Relaxed structures: VNi2

A uniaxial stress strained VNi2 along [100]. Positive strain is tensile. The atoms and the rest of the lattice relaxed, so that the only stress is the imposed one.

VNi2 (Immm), -2% uniaxial strain along [100], relaxed in r2SCAN (our DFT code):
{"group": "Immm", "cell": {"a": 2.453, "b": 3.587, "c": 7.512}, "sites": [["Ni", "4i", 0, 0, 0.3313], ["V", "2a", 0, 0, 0]]}

VNi2 (Immm), -2% uniaxial strain along [100], relaxed in PBEsol (our DFT code):
{"group": "Immm", "cell": {"a": 2.445, "b": 3.573, "c": 7.487}, "sites": [["Ni", "4i", 0, 0, 0.3317], ["V", "2a", 0, 0, 0]]}

VNi2 (Immm), -2% uniaxial strain along [100], relaxed in LDA (CP2K):
{"group": "Immm", "cell": {"a": 2.418, "b": 3.544, "c": 7.4}, "sites": [["Ni", "4i", 0, 0, 0.3314], ["V", "2a", 0, 0, 0]]}

VNi2 (Immm), -1% uniaxial strain along [100], relaxed in r2SCAN (our DFT code):
{"group": "Immm", "cell": {"a": 2.478, "b": 3.56, "c": 7.524}, "sites": [["Ni", "4i", 0, 0, 0.3316], ["V", "2a", 0, 0, 0]]}

VNi2 (Immm), -1% uniaxial strain along [100], relaxed in PBEsol (our DFT code):
{"group": "Immm", "cell": {"a": 2.47, "b": 3.546, "c": 7.497}, "sites": [["Ni", "4i", 0, 0, 0.3319], ["V", "2a", 0, 0, 0]]}

VNi2 (Immm), -1% uniaxial strain along [100], relaxed in LDA (CP2K):
{"group": "Immm", "cell": {"a": 2.443, "b": 3.518, "c": 7.407}, "sites": [["Ni", "4i", 0, 0, 0.3316], ["V", "2a", 0, 0, 0]]}

VNi2 (Immm), +1% uniaxial strain along [100], relaxed in r2SCAN (our DFT code):
{"group": "Immm", "cell": {"a": 2.528, "b": 3.502, "c": 7.549}, "sites": [["Ni", "4i", 0, 0, 0.3321], ["V", "2a", 0, 0, 0]]}

VNi2 (Immm), +1% uniaxial strain along [100], relaxed in PBEsol (our DFT code):
{"group": "Immm", "cell": {"a": 2.52, "b": 3.493, "c": 7.516}, "sites": [["Ni", "4i", 0, 0, 0.3324], ["V", "2a", 0, 0, 0]]}

VNi2 (Immm), +1% uniaxial strain along [100], relaxed in LDA (CP2K):
{"group": "Immm", "cell": {"a": 2.492, "b": 3.465, "c": 7.423}, "sites": [["Ni", "4i", 0, 0, 0.3321], ["V", "2a", 0, 0, 0]]}

VNi2 (Immm), +2% uniaxial strain along [100], relaxed in r2SCAN (our DFT code):
{"group": "Immm", "cell": {"a": 2.553, "b": 3.471, "c": 7.56}, "sites": [["Ni", "4i", 0, 0, 0.3325], ["V", "2a", 0, 0, 0]]}

VNi2 (Immm), +2% uniaxial strain along [100], relaxed in PBEsol (our DFT code):
{"group": "Immm", "cell": {"a": 2.545, "b": 3.464, "c": 7.525}, "sites": [["Ni", "4i", 0, 0, 0.3327], ["V", "2a", 0, 0, 0]]}

VNi2 (Immm), +2% uniaxial strain along [100], relaxed in LDA (CP2K):
{"group": "Immm", "cell": {"a": 2.517, "b": 3.437, "c": 7.43}, "sites": [["Ni", "4i", 0, 0, 0.3323], ["V", "2a", 0, 0, 0]]}

VNi2 (Immm), +2% uniaxial strain along [100], other dimensions held, relaxed in r2SCAN (our DFT code):
{"group": "Immm", "cell": {"a": 2.553, "b": 3.531, "c": 7.537}, "sites": [["Ni", "4i", 0, 0, 0.332], ["V", "2a", 0, 0, 0]]}

VNi2 (Immm), +2% uniaxial strain along [100], other dimensions held, relaxed in PBEsol (our DFT code):
{"group": "Immm", "cell": {"a": 2.545, "b": 3.52, "c": 7.507}, "sites": [["Ni", "4i", 0, 0, 0.3323], ["V", "2a", 0, 0, 0]]}

VNi2 (Immm), +2% uniaxial strain along [100], other dimensions held, relaxed in LDA (CP2K):
{"group": "Immm", "cell": {"a": 2.517, "b": 3.49, "c": 7.418}, "sites": [["Ni", "4i", 0, 0, 0.3319], ["V", "2a", 0, 0, 0]]}
